Relaxed structures: In2AlP3

In In2AlP3, every P atom was replaced by As or Sb. Each began in the structure of In2AlP3, and the atoms and the lattice relaxed within its symmetry.

In2AlP3 (I-4m2), relaxed in LDA (GPAW):
{"group": "I-4m2", "cell": {"a": 4.025, "c": 17.033}, "sites": [["Al", "2a", 0, 0, 0], ["In", "4e", 0, 0, 0.3374], ["P", "2c", 0, 0.5, 0.25], ["P", "4f", 0, 0.5, 0.5743]]}

In2AlP3 (I-4m2), relaxed in rSCAN (VASP):
{"group": "I-4m2", "cell": {"a": 4.065, "c": 17.257}, "sites": [["Al", "2a", 0, 0, 0], ["In", "4e", 0, 0, 0.3377], ["P", "2c", 0, 0.5, 0.25], ["P", "4f", 0, 0.5, 0.5736]]}

In2AlAs3 (I-4m2), relaxed in LDA (GPAW):
{"group": "I-4m2", "cell": {"a": 4.167, "c": 17.618}, "sites": [["Al", "2a", 0, 0, 0], ["As", "2c", 0, 0.5, 0.25], ["As", "4f", 0, 0.5, 0.5748], ["In", "4e", 0, 0, 0.3371]]}

In2AlSb3 (I-4m2), relaxed in rSCAN (VASP):
{"group": "I-4m2", "cell": {"a": 4.547, "c": 19.28}, "sites": [["Al", "2a", 0, 0, 0], ["In", "4e", 0, 0, 0.3365], ["Sb", "2c", 0, 0.5, 0.25], ["Sb", "4f", 0, 0.5, 0.5761]]}

In2AlAs3 (I-4m2), held on the lattice of In2AlP3, relaxed in LDA (GPAW):
{"group": "I-4m2", "cell": {"a": 4.025, "c": 17.033}, "sites": [["Al", "2a", 0, 0, 0], ["As", "2c", 0, 0.5, 0.25], ["As", "4f", 0, 0.5, 0.5742], ["In", "4e", 0, 0, 0.3375]]}
